VSnSSe3 (Cm)

The starting structure is that of SnSe2 (P-3m1), with 1/2 of the Sn replaced by V and 1/4 of the Se replaced by S in one ordered arrangement.

Structure relaxed by PBE+D3(BJ) in the program VASP.

Computing times, on virtual CPUs of a shared server
Method | k-points | One run
PBE+D3(BJ) (VASP) | 10×7×10 | 3.2 min on 12 CPUs
One run is the wall time to compute the 6-atom cell from scratch, at fixed geometry with those k-points, plus any analysis of its bands, orbitals and charges, which differs between methods.

The density of states is a broadened average over interpolated bands, and can be 20% or more from the value at the Fermi level itself. The formation energy's elemental references include the S8 molecule. The spins were started parallel, and another order may lie lower. The k-mesh alone can make changes of about 3% in the density of states, so its trend here is hardly resolved.

Property | PBE+D3(BJ)
Formation energy (eV/atom) | −0.496
Spin moment per atom (μB) | 0.10
Volume per atom (Å³) | 21.78
Density of states at E_F (states/eV per atom) | 0.48

It has no band gap in PBE+D3(BJ), and the states at the Fermi level are mainly V d and Se p.

Monoclinic, Cm (No. 8), with a = 12.971 Å, b = 3.518 Å, c = 6.563 Å, β = 119.2°
S 2a (0.6213, 0, 0.317)
V 2a (0.5146, 0, 0.507)
Se 2a (0.3657, 0, 0.655), 2a (0.1364, 0, 0.792), 2a (0.8697, 0, 0.231)
Sn 2a (0.9923, 0, 0.998)